Relaxed structures: FeCo6Ni5

In FeCo6Ni5, every Fe atom was replaced by Mn, Cu or Rh. Each began in the structure of FeCo6Ni5, and the atoms and the lattice relaxed within its symmetry.

FeCo6Ni5 (P3m1), spin-polarized, relaxed in PBE:
{"group": "P3m1", "cell": {"a": 2.497, "c": 24.332}, "sites": [["Co", "1b", "1/3", "2/3", 0.3774], ["Co", "1b", "1/3", "2/3", 0.7093], ["Co", "1b", "1/3", "2/3", 0.8748], ["Co", "1c", "2/3", "1/3", "11/24"], ["Co", "1c", "2/3", "1/3", 0.7908], ["Co", "1c", "2/3", "1/3", 0.9564], ["Fe", "1b", "1/3", "2/3", 0.2083], ["Ni", "1b", "1/3", "2/3", 0.0394], ["Ni", "1b", "1/3", "2/3", 0.5415], ["Ni", "1c", "2/3", "1/3", 0.1244], ["Ni", "1c", "2/3", "1/3", 0.2931], ["Ni", "1c", "2/3", "1/3", 0.6263]]}
